Relaxed structures: Zr3B2

In Zr3B2, every B atom was replaced by C or Ga. Each began in the structure of Zr3B2, and the atoms and the lattice relaxed within its symmetry.

Zr3C2 (P4/mbm), relaxed in PBEsol:
{"group": "P4/mbm", "cell": {"a": 6.242, "c": 3.394}, "sites": [["C", "4g", 0.0925, 0.4075, 0], ["Zr", "2a", 0, 0, 0], ["Zr", "4h", 0.1781, 0.6781, 0.5]]}

Zr3C2 (P4/mbm), relaxed in r2SCAN+SOC:
{"group": "P4/mbm", "cell": {"a": 6.304, "c": 3.429}, "sites": [["C", "4g", 0.0916, 0.4084, 0], ["Zr", "2a", 0, 0, 0], ["Zr", "4h", 0.178, 0.678, 0.5]]}

Zr3C2 (P4/mbm), relaxed in HSE06:
{"group": "P4/mbm", "cell": {"a": 6.281, "c": 3.408}, "sites": [["C", "4g", 0.0928, 0.4072, 0], ["Zr", "2a", 0, 0, 0], ["Zr", "4h", 0.1766, 0.6766, 0.5]]}

Zr3Ga2 (P4/mbm), relaxed in r2SCAN:
{"group": "P4/mbm", "cell": {"a": 7.333, "c": 3.704}, "sites": [["Ga", "4g", 0.1227, 0.3773, 0], ["Zr", "2a", 0, 0, 0], ["Zr", "4h", 0.1767, 0.6767, 0.5]]}

Zr3Ga2 (P4/mbm), relaxed in r2SCAN+SOC:
{"group": "P4/mbm", "cell": {"a": 7.333, "c": 3.703}, "sites": [["Ga", "4g", 0.1227, 0.3773, 0], ["Zr", "2a", 0, 0, 0], ["Zr", "4h", 0.1767, 0.6767, 0.5]]}

Zr3Ga2 (P4/mbm), relaxed in HSE06:
{"group": "P4/mbm", "cell": {"a": 7.347, "c": 3.686}, "sites": [["Ga", "4g", 0.1231, 0.377, 0], ["Zr", "2a", 0, 0, 0], ["Zr", "4h", 0.1765, 0.6765, 0.5]]}

Zr3C2 (P4/mbm), held on the lattice of Zr3B2, relaxed in r2SCAN:
{"group": "P4/mbm", "cell": {"a": 6.535, "c": 3.554}, "sites": [["C", "4g", 0.0869, 0.4131, 0], ["Zr", "2a", 0, 0, 0], ["Zr", "4h", 0.173, 0.673, 0.5]]}

Zr3C2 (P4/mbm), held on the lattice of Zr3B2, relaxed in PBEsol:
{"group": "P4/mbm", "cell": {"a": 6.48, "c": 3.501}, "sites": [["C", "4g", 0.088, 0.412, 0], ["Zr", "2a", 0, 0, 0], ["Zr", "4h", 0.1733, 0.6733, 0.5]]}

Zr3C2 (P4/mbm), held on the lattice of Zr3B2, relaxed in r2SCAN+SOC:
{"group": "P4/mbm", "cell": {"a": 6.537, "c": 3.551}, "sites": [["C", "4g", 0.0869, 0.4131, 0], ["Zr", "2a", 0, 0, 0], ["Zr", "4h", 0.173, 0.673, 0.5]]}

Zr3C2 (P4/mbm), held on the lattice of Zr3B2, relaxed in HSE06:
{"group": "P4/mbm", "cell": {"a": 6.522, "c": 3.542}, "sites": [["C", "4g", 0.0878, 0.4122, 0], ["Zr", "2a", 0, 0, 0], ["Zr", "4h", 0.1703, 0.6703, 0.5]]}
